Trigonal PdGa2Si2 from first principles

PdGa2Si2 was modelled from PdAl2Ge2 (P-3m1; itself made from MgAl2C2 by substitution) by replacing Ge by Si, then replacing Al by Ga.

Method
We optimised the atoms and lattice with plane-wave LDA in VASP, keeping the symmetry. For comparison we relaxed it with the machine-learned potential PET-OMAD-S.

Computing times, on virtual CPUs of a shared server
Method | k-points | One run
LDA (VASP) | 12×12×5 | 47 s on 1 CPU
PET-OMAD-S | n/a | under 1 s on 1 CPU
One run is the wall time to compute the 5-atom cell from scratch, at fixed geometry with those k-points, plus any analysis of its bands, orbitals and charges, which differs between methods.

A machine-learned potential finds that this structure, once disturbed, distorts and gains at least 124 meV per atom. The density of states is a broadened average over interpolated bands, and can be 20% or more from the value at the Fermi level itself.

Structure
The crystal is trigonal (P-3m1). Its primitive cell in extended XYZ format, in Å:
5
Lattice="3.6318 0 0 -1.8159 3.1453 0 0 0 7.3631" pbc="T T T"
Ga 1.816 1.048 1.389
Ga 0 2.097 5.974
Si 0 2.097 3.13
Si 1.816 1.048 4.233
Pd 0 0 0

Stability
At 0 K, PET-OMAD-S finds it unstable, with imaginary vibration in a supercell of 20 atoms (down to 59i cm⁻¹).

Properties
Method | Formation energy (eV/atom) | Volume per atom (Å³) | Bulk modulus (GPa) | Density of states at E_F (states/eV per atom)
LDA | −0.014 | 16.82 | n/a | 0.26
PET-OMAD-S | −0.009 | 17.19 | 77 | n/a

It has no band gap in LDA.